Computed properties of Cr2OTeBr2 (Pmm2)

Cr2OTeBr2 was built from Cr2OSBr2 (Pmm2; itself made from CrSBr by substitution) by replacing S by Te.

VASP relaxed the cell in rev-vdW-DF2, with PBE PAW potentials (O, Cr_pv, Br, Te), a 520 eV cutoff, Gaussian smearing of 0.1 eV.

Computing times, on virtual CPUs of a shared server
Method | k-points | One run
rev-vdW-DF2 (VASP) | 10×8×4 | 3 min on 8 CPUs
One run is the wall time to compute the 6-atom cell from scratch, at fixed geometry with those k-points, plus any analysis of its bands, orbitals and charges, which differs between methods.

The cell's proportions changed by 31% as it relaxed. A machine-learned potential finds that this structure, once disturbed, distorts and gains at least 126 meV per atom. The density of states is a broadened average over interpolated bands, and can be 20% or more from the value at the Fermi level itself. rev-vdW-DF2 often misses the gap of magnetic compounds like this one. The formation energy's elemental references include the Br2 molecule. The spins were started parallel, and another order may lie lower.

The crystal is orthorhombic (Pmm2). Its primitive cell in POSCAR format:
Cr2OTeBr2
1.0
3.2557 0 0
0 5.5998 0
0 0 7.8704
O Te Cr Br
1 1 2 2
Direct
0 0 0.0264
0.5 0.5 0.875
0.5 0 0.9078
0 0.5 0.1519
0 0 0.6565
0.5 0.5 0.3825

Formation energy (eV/atom): rev-vdW-DF2 gives −0.701
Spin moment per atom (μB): rev-vdW-DF2 gives 1.06
Volume per atom (Å³): rev-vdW-DF2 gives 23.92
Density of states at E_F (states/eV per atom): rev-vdW-DF2 gives 0.59

It has no band gap in rev-vdW-DF2, and the states at the Fermi level are mainly Cr d.